Relaxed structures: Ga5AlN6

In Ga5AlN6, every N atom was replaced by P, As or Sb. Each began in the structure of Ga5AlN6, and the atoms and the lattice relaxed within its symmetry.

Ga5AlP6 (P31m), relaxed in PBEsol (Quantum ESPRESSO):
{"group": "P31m", "cell": {"a": 6.644, "c": 6.321}, "sites": [["Al", "1a", 0, 0, 0.4999], ["Ga", "2b", "1/3", "2/3", 0.5006], ["Ga", "3c", 0, 0.3337, 0.0008], ["P", "1a", 0, 0, 0.8748], ["P", "2b", "1/3", "2/3", 0.8744], ["P", "3c", 0, 0.3342, 0.3744]]}

Ga5AlAs6 (P31m), relaxed in PBEsol (Quantum ESPRESSO):
{"group": "P31m", "cell": {"a": 6.918, "c": 6.583}, "sites": [["Al", "1a", 0, 0, 0.5001], ["As", "1a", 0, 0, 0.8745], ["As", "2b", "1/3", "2/3", 0.8744], ["As", "3c", 0, 0.3338, 0.3745], ["Ga", "2b", "1/3", "2/3", 0.5003], ["Ga", "3c", 0, 0.3336, 0.0008]]}
